Relaxed structures: PdSe2

Shear strain was applied to PdSe2 between [0001] and [1-100]. The strain is the decrease of the right angle between them, in hundredths of a radian. Only the atoms relaxed in the strained cells.

PdSe2 (P-3m1), relaxed in OFR2 (VASP):
{"group": "P-3m1", "cell": {"a": 3.748, "c": 4.849}, "sites": [["Pd", "1b", 0, 0, 0.5], ["Se", "2d", "1/3", "2/3", 0.766]]}

PdSe2 (P-3m1), relaxed in r2SCAN+SOC (our DFT code):
{"group": "P-3m1", "cell": {"a": 3.757, "c": 5.042}, "sites": [["Pd", "1b", 0, 0, 0.5], ["Se", "2d", "1/3", "2/3", 0.7572]]}

PdSe2 (P-3m1), relaxed in AM05 (SIESTA):
{"group": "P-3m1", "cell": {"a": 3.76, "c": 4.85}, "sites": [["Pd", "1b", 0, 0, 0.5], ["Se", "2d", "1/3", "2/3", 0.7706]]}

PdSe2 (P-3m1), +1.2% shear strain between [0001] and [1-100], relaxed in r2SCAN (our DFT code):
{"group": "C2/m", "cell": {"a": 6.509, "b": 3.758, "c": 5.032, "beta": 90.69}, "sites": [["Pd", "2d", 0, 0.5, 0.5], ["Se", "4i", 0.1692, 0, 0.7575]]}

PdSe2 (P-3m1), +1.2% shear strain between [0001] and [1-100], relaxed in PBEsol (our DFT code):
{"group": "C2/m", "cell": {"a": 6.499, "b": 3.752, "c": 4.721, "beta": 90.69}, "sites": [["Pd", "2d", 0, 0.5, 0.5], ["Se", "4i", 0.1696, 0, 0.7707]]}

PdSe2 (P-3m1), +1.2% shear strain between [0001] and [1-100], relaxed in OFR2 (VASP):
{"group": "C2/m", "cell": {"a": 6.491, "b": 3.748, "c": 4.849, "beta": 90.69}, "sites": [["Pd", "2d", 0, 0.5, 0.5], ["Se", "4i", 0.1692, 0, 0.7661]]}

PdSe2 (P-3m1), +1.2% shear strain between [0001] and [1-100], relaxed in r2SCAN+SOC (our DFT code):
{"group": "C2/m", "cell": {"a": 6.509, "b": 3.758, "c": 5.041, "beta": 90.69}, "sites": [["Pd", "2d", 0, 0.5, 0.5], ["Se", "4i", 0.1691, 0, 0.7573]]}

PdSe2 (P-3m1), +1.2% shear strain between [0001] and [1-100], relaxed in HSE06 (our DFT code):
{"group": "C2/m", "cell": {"a": 6.482, "b": 3.742, "c": 5.008, "beta": 90.69}, "sites": [["Pd", "2d", 0, 0.5, 0.5], ["Se", "4i", 0.1689, 0, 0.7547]]}

PdSe2 (P-3m1), +1.2% shear strain between [0001] and [1-100], relaxed in AM05 (SIESTA):
{"group": "C2/m", "cell": {"a": 6.512, "b": 3.76, "c": 4.85, "beta": 90.69}, "sites": [["Pd", "2d", 0, 0.5, 0.5], ["Se", "4i", 0.1694, 0, 0.7705]]}

PdSe2 (P-3m1), +2.4% shear strain between [0001] and [1-100], relaxed in r2SCAN (our DFT code):
{"group": "C2/m", "cell": {"a": 6.51, "b": 3.758, "c": 5.032, "beta": 91.38}, "sites": [["Pd", "2d", 0, 0.5, 0.5], ["Se", "4i", 0.1716, 0, 0.7575]]}

PdSe2 (P-3m1), +2.4% shear strain between [0001] and [1-100], relaxed in PBEsol (our DFT code):
{"group": "C2/m", "cell": {"a": 6.499, "b": 3.752, "c": 4.722, "beta": 91.38}, "sites": [["Pd", "2d", 0, 0.5, 0.5], ["Se", "4i", 0.1722, 0, 0.7707]]}

PdSe2 (P-3m1), +2.4% shear strain between [0001] and [1-100], relaxed in OFR2 (VASP):
{"group": "C2/m", "cell": {"a": 6.491, "b": 3.748, "c": 4.849, "beta": 91.38}, "sites": [["Pd", "2d", 0, 0.5, 0.5], ["Se", "4i", 0.1717, 0, 0.7661]]}

PdSe2 (P-3m1), +2.4% shear strain between [0001] and [1-100], relaxed in r2SCAN+SOC (our DFT code):
{"group": "C2/m", "cell": {"a": 6.509, "b": 3.758, "c": 5.041, "beta": 91.38}, "sites": [["Pd", "2d", 0, 0.5, 0.5], ["Se", "4i", 0.1715, 0, 0.7573]]}

PdSe2 (P-3m1), +2.4% shear strain between [0001] and [1-100], relaxed in HSE06 (our DFT code):
{"group": "C2/m", "cell": {"a": 6.482, "b": 3.742, "c": 5.008, "beta": 91.38}, "sites": [["Pd", "2d", 0, 0.5, 0.5], ["Se", "4i", 0.1713, 0, 0.7548]]}

PdSe2 (P-3m1), +2.4% shear strain between [0001] and [1-100], relaxed in AM05 (SIESTA):
{"group": "C2/m", "cell": {"a": 6.513, "b": 3.76, "c": 4.85, "beta": 91.38}, "sites": [["Pd", "2d", 0, 0.5, 0.5], ["Se", "4i", 0.1721, 0, 0.7704]]}

PdSe2 (P-3m1), +3.6% shear strain between [0001] and [1-100], relaxed in r2SCAN (our DFT code):
{"group": "C2/m", "cell": {"a": 6.51, "b": 3.758, "c": 5.032, "beta": 92.07}, "sites": [["Pd", "2d", 0, 0.5, 0.5], ["Se", "4i", 0.1738, 0, 0.7576]]}

PdSe2 (P-3m1), +3.6% shear strain between [0001] and [1-100], relaxed in PBEsol (our DFT code):
{"group": "C2/m", "cell": {"a": 6.5, "b": 3.752, "c": 4.722, "beta": 92.06}, "sites": [["Pd", "2d", 0, 0.5, 0.5], ["Se", "4i", 0.1747, 0, 0.7707]]}

PdSe2 (P-3m1), +3.6% shear strain between [0001] and [1-100], relaxed in LDA (Quantum ESPRESSO):
{"group": "C2/m", "cell": {"a": 6.455, "b": 3.726, "c": 4.667, "beta": 92.06}, "sites": [["Pd", "2d", 0, 0.5, 0.5], ["Se", "4i", 0.1744, 0, 0.7733]]}

PdSe2 (P-3m1), +3.6% shear strain between [0001] and [1-100], relaxed in OFR2 (VASP):
{"group": "C2/m", "cell": {"a": 6.492, "b": 3.748, "c": 4.85, "beta": 92.06}, "sites": [["Pd", "2d", 0, 0.5, 0.5], ["Se", "4i", 0.1741, 0, 0.7662]]}

PdSe2 (P-3m1), +3.6% shear strain between [0001] and [1-100], relaxed in r2SCAN+SOC (our DFT code):
{"group": "C2/m", "cell": {"a": 6.51, "b": 3.758, "c": 5.041, "beta": 92.07}, "sites": [["Pd", "2d", 0, 0.5, 0.5], ["Se", "4i", 0.1738, 0, 0.7573]]}

PdSe2 (P-3m1), +3.6% shear strain between [0001] and [1-100], relaxed in HSE06 (our DFT code):
{"group": "C2/m", "cell": {"a": 6.483, "b": 3.742, "c": 5.008, "beta": 92.07}, "sites": [["Pd", "2d", 0, 0.5, 0.5], ["Se", "4i", 0.1736, 0, 0.7548]]}

PdSe2 (P-3m1), +3.6% shear strain between [0001] and [1-100], relaxed in AM05 (SIESTA):
{"group": "C2/m", "cell": {"a": 6.513, "b": 3.76, "c": 4.851, "beta": 92.06}, "sites": [["Pd", "2d", 0, 0.5, 0.5], ["Se", "4i", 0.1745, 0, 0.7702]]}
